Relaxed structures: TiMoCN

In TiMoCN, every Ti atom was replaced by Zr, Nb or Hf. Each began in the structure of TiMoCN, and the atoms and the lattice relaxed within its symmetry.

HfMoCN (R3m), held on the lattice of TiMoCN, relaxed in PBE (GPAW):
{"group": "R3m", "cell": {"a": 3.041, "c": 15.092}, "sites": [["C", "3a", 0, 0, 0.9966], ["Hf", "3a", 0, 0, 0.7485], ["Mo", "3a", 0, 0, 0.2544], ["N", "3a", 0, 0, 0.5005]]}
